Relaxed structures: ZrSi2C3

A uniaxial stress strained ZrSi2C3 along [010]. Positive strain is tensile. Indices refer to the conventional cell of the ordered crystal (Imm2). The atoms and the rest of the lattice relaxed, so that the only stress is the imposed one.

ZrSi2C3 (Imm2), relaxed in AM05 (VASP):
{"group": "Imm2", "cell": {"a": 3.201, "b": 9.932, "c": 4.537}, "sites": [["C", "2a", 0, 0, 0.0581], ["C", "4d", 0, 0.314, 0.9761], ["Si", "4d", 0, 0.1715, 0.2482], ["Zr", "2b", 0, 0.5, 0.2434]]}

ZrSi2C3 (Imm2), relaxed in vdW-DF (SIESTA):
{"group": "Imm2", "cell": {"a": 3.263, "b": 10.058, "c": 4.651}, "sites": [["C", "2a", 0, 0, 0.0548], ["C", "4d", 0, 0.315, 0.9769], ["Si", "4d", 0, 0.1714, 0.2477], ["Zr", "2b", 0, 0.5, 0.2459]]}

ZrSi2C3 (Imm2), -3% uniaxial strain along [010], relaxed in HSE06 (our DFT code):
{"group": "Imm2", "cell": {"a": 3.205, "b": 9.614, "c": 4.658}, "sites": [["C", "2a", 0, 0, 0.9444], ["C", "4d", 0, 0.3145, 0.0268], ["Si", "4d", 0, 0.1714, 0.7518], ["Zr", "2b", 0, 0.5, 0.7484]]}

ZrSi2C3 (Imm2), -3% uniaxial strain along [010], relaxed in PBEsol (our DFT code):
{"group": "Imm2", "cell": {"a": 3.2, "b": 9.638, "c": 4.646}, "sites": [["C", "2a", 0, 0, 0.0557], ["C", "4d", 0, 0.3145, 0.9735], ["Si", "4d", 0, 0.1713, 0.2487], ["Zr", "2b", 0, 0.5, 0.2498]]}

ZrSi2C3 (Imm2), -3% uniaxial strain along [010], relaxed in r2SCAN (our DFT code):
{"group": "Imm2", "cell": {"a": 3.21, "b": 9.628, "c": 4.669}, "sites": [["C", "2a", 0, 0, 0.057], ["C", "4d", 0, 0.314, 0.9726], ["Si", "4d", 0, 0.1714, 0.2482], ["Zr", "2b", 0, 0.5, 0.2514]]}

ZrSi2C3 (Imm2), -3% uniaxial strain along [010], relaxed in AM05 (VASP):
{"group": "Imm2", "cell": {"a": 3.199, "b": 9.634, "c": 4.645}, "sites": [["C", "2a", 0, 0, 0.9443], ["C", "4d", 0, 0.3145, 0.0265], ["Si", "4d", 0, 0.1713, 0.7513], ["Zr", "2b", 0, 0.5, 0.7501]]}

ZrSi2C3 (Imm2), -3% uniaxial strain along [010], relaxed in vdW-DF (SIESTA):
{"group": "Imm2", "cell": {"a": 3.262, "b": 9.756, "c": 4.743}, "sites": [["C", "2a", 0, 0, 0.9469], ["C", "4d", 0, 0.3154, 0.0255], ["Si", "4d", 0, 0.171, 0.7517], ["Zr", "2b", 0, 0.5, 0.7487]]}

ZrSi2C3 (Imm2), -1.5% uniaxial strain along [010], relaxed in HSE06 (our DFT code):
{"group": "Imm2", "cell": {"a": 3.206, "b": 9.763, "c": 4.607}, "sites": [["C", "2a", 0, 0, 0.0567], ["C", "4d", 0, 0.3142, 0.9744], ["Si", "4d", 0, 0.1715, 0.2479], ["Zr", "2b", 0, 0.5, 0.2486]]}

ZrSi2C3 (Imm2), -1.5% uniaxial strain along [010], relaxed in PBEsol (our DFT code):
{"group": "Imm2", "cell": {"a": 3.202, "b": 9.787, "c": 4.592}, "sites": [["C", "2a", 0, 0, 0.0569], ["C", "4d", 0, 0.3142, 0.9748], ["Si", "4d", 0, 0.1714, 0.2484], ["Zr", "2b", 0, 0.5, 0.2466]]}

ZrSi2C3 (Imm2), -1.5% uniaxial strain along [010], relaxed in r2SCAN (our DFT code):
{"group": "Imm2", "cell": {"a": 3.211, "b": 9.776, "c": 4.619}, "sites": [["C", "2a", 0, 0, 0.9419], ["C", "4d", 0, 0.3137, 0.0262], ["Si", "4d", 0, 0.1715, 0.7521], ["Zr", "2b", 0, 0.5, 0.7516]]}

ZrSi2C3 (Imm2), -1.5% uniaxial strain along [010], relaxed in AM05 (VASP):
{"group": "Imm2", "cell": {"a": 3.2, "b": 9.783, "c": 4.592}, "sites": [["C", "2a", 0, 0, 0.0569], ["C", "4d", 0, 0.3142, 0.9748], ["Si", "4d", 0, 0.1714, 0.2484], ["Zr", "2b", 0, 0.5, 0.2467]]}

ZrSi2C3 (Imm2), -1.5% uniaxial strain along [010], relaxed in vdW-DF (SIESTA):
{"group": "Imm2", "cell": {"a": 3.262, "b": 9.907, "c": 4.698}, "sites": [["C", "2a", 0, 0, 0.054], ["C", "4d", 0, 0.3152, 0.9758], ["Si", "4d", 0, 0.1712, 0.2479], ["Zr", "2b", 0, 0.5, 0.2487]]}

ZrSi2C3 (Imm2), +1.5% uniaxial strain along [010], relaxed in HSE06 (our DFT code):
{"group": "Imm2", "cell": {"a": 3.209, "b": 10.06, "c": 4.503}, "sites": [["C", "2a", 0, 0, 0.0589], ["C", "4d", 0, 0.3138, 0.9767], ["Si", "4d", 0, 0.172, 0.2476], ["Zr", "2b", 0, 0.5, 0.2423]]}

ZrSi2C3 (Imm2), +1.5% uniaxial strain along [010], relaxed in PBEsol (our DFT code):
{"group": "Imm2", "cell": {"a": 3.205, "b": 10.085, "c": 4.482}, "sites": [["C", "2a", 0, 0, 0.0594], ["C", "4d", 0, 0.3139, 0.9773], ["Si", "4d", 0, 0.1717, 0.2479], ["Zr", "2b", 0, 0.5, 0.2401]]}

ZrSi2C3 (Imm2), +1.5% uniaxial strain along [010], relaxed in r2SCAN (our DFT code):
{"group": "Imm2", "cell": {"a": 3.214, "b": 10.074, "c": 4.516}, "sites": [["C", "2a", 0, 0, 0.0602], ["C", "4d", 0, 0.3134, 0.9762], ["Si", "4d", 0, 0.1719, 0.2476], ["Zr", "2b", 0, 0.5, 0.2422]]}

ZrSi2C3 (Imm2), +1.5% uniaxial strain along [010], relaxed in AM05 (VASP):
{"group": "Imm2", "cell": {"a": 3.203, "b": 10.081, "c": 4.481}, "sites": [["C", "2a", 0, 0, 0.0595], ["C", "4d", 0, 0.3139, 0.9773], ["Si", "4d", 0, 0.1716, 0.2479], ["Zr", "2b", 0, 0.5, 0.2401]]}

ZrSi2C3 (Imm2), +1.5% uniaxial strain along [010], relaxed in vdW-DF (SIESTA):
{"group": "Imm2", "cell": {"a": 3.263, "b": 10.209, "c": 4.604}, "sites": [["C", "2a", 0, 0, 0.0556], ["C", "4d", 0, 0.3149, 0.978], ["Si", "4d", 0, 0.1716, 0.2476], ["Zr", "2b", 0, 0.5, 0.2432]]}

ZrSi2C3 (Imm2), +3% uniaxial strain along [010], relaxed in HSE06 (our DFT code):
{"group": "Imm2", "cell": {"a": 3.211, "b": 10.209, "c": 4.448}, "sites": [["C", "2a", 0, 0, 0.0602], ["C", "4d", 0, 0.3137, 0.9778], ["Si", "4d", 0, 0.1723, 0.2475], ["Zr", "2b", 0, 0.5, 0.2391]]}

ZrSi2C3 (Imm2), +3% uniaxial strain along [010], relaxed in PBEsol (our DFT code):
{"group": "Imm2", "cell": {"a": 3.207, "b": 10.234, "c": 4.425}, "sites": [["C", "2a", 0, 0, 0.0609], ["C", "4d", 0, 0.3138, 0.9784], ["Si", "4d", 0, 0.1719, 0.2477], ["Zr", "2b", 0, 0.5, 0.2368]]}

ZrSi2C3 (Imm2), +3% uniaxial strain along [010], relaxed in r2SCAN (our DFT code):
{"group": "Imm2", "cell": {"a": 3.215, "b": 10.223, "c": 4.464}, "sites": [["C", "2a", 0, 0, 0.0614], ["C", "4d", 0, 0.3133, 0.9772], ["Si", "4d", 0, 0.1721, 0.2476], ["Zr", "2b", 0, 0.5, 0.239]]}

ZrSi2C3 (Imm2), +3% uniaxial strain along [010], relaxed in AM05 (VASP):
{"group": "Imm2", "cell": {"a": 3.206, "b": 10.23, "c": 4.424}, "sites": [["C", "2a", 0, 0, 0.939], ["C", "4d", 0, 0.3138, 0.0216], ["Si", "4d", 0, 0.1718, 0.7523], ["Zr", "2b", 0, 0.5, 0.7633]]}

ZrSi2C3 (Imm2), +3% uniaxial strain along [010], relaxed in vdW-DF (SIESTA):
{"group": "Imm2", "cell": {"a": 3.264, "b": 10.36, "c": 4.558}, "sites": [["C", "2a", 0, 0, 0.9435], ["C", "4d", 0, 0.3148, 0.0209], ["Si", "4d", 0, 0.172, 0.7526], ["Zr", "2b", 0, 0.5, 0.7595]]}

ZrSi2C3 (Imm2), +3% uniaxial strain along [010], other dimensions held, relaxed in HSE06 (our DFT code):
{"group": "Imm2", "cell": {"a": 3.208, "b": 10.209, "c": 4.556}, "sites": [["C", "2a", 0, 0, 0.058], ["C", "4d", 0, 0.314, 0.9778], ["Si", "4d", 0, 0.1723, 0.2473], ["Zr", "2b", 0, 0.5, 0.242]]}

ZrSi2C3 (Imm2), +3% uniaxial strain along [010], other dimensions held, relaxed in PBEsol (our DFT code):
{"group": "Imm2", "cell": {"a": 3.203, "b": 10.234, "c": 4.539}, "sites": [["C", "2a", 0, 0, 0.0584], ["C", "4d", 0, 0.3141, 0.9785], ["Si", "4d", 0, 0.172, 0.2475], ["Zr", "2b", 0, 0.5, 0.2397]]}

ZrSi2C3 (Imm2), +3% uniaxial strain along [010], other dimensions held, relaxed in r2SCAN (our DFT code):
{"group": "Imm2", "cell": {"a": 3.212, "b": 10.223, "c": 4.568}, "sites": [["C", "2a", 0, 0, 0.0592], ["C", "4d", 0, 0.3136, 0.9772], ["Si", "4d", 0, 0.1722, 0.2473], ["Zr", "2b", 0, 0.5, 0.2417]]}

ZrSi2C3 (Imm2), +3% uniaxial strain along [010], other dimensions held, relaxed in AM05 (VASP):
{"group": "Imm2", "cell": {"a": 3.202, "b": 10.23, "c": 4.537}, "sites": [["C", "2a", 0, 0, 0.0585], ["C", "4d", 0, 0.3141, 0.9784], ["Si", "4d", 0, 0.172, 0.2474], ["Zr", "2b", 0, 0.5, 0.2397]]}

ZrSi2C3 (Imm2), +3% uniaxial strain along [010], other dimensions held, relaxed in vdW-DF (SIESTA):
{"group": "Imm2", "cell": {"a": 3.263, "b": 10.36, "c": 4.651}, "sites": [["C", "2a", 0, 0, 0.0546], ["C", "4d", 0, 0.3151, 0.9791], ["Si", "4d", 0, 0.172, 0.2473], ["Zr", "2b", 0, 0.5, 0.2425]]}
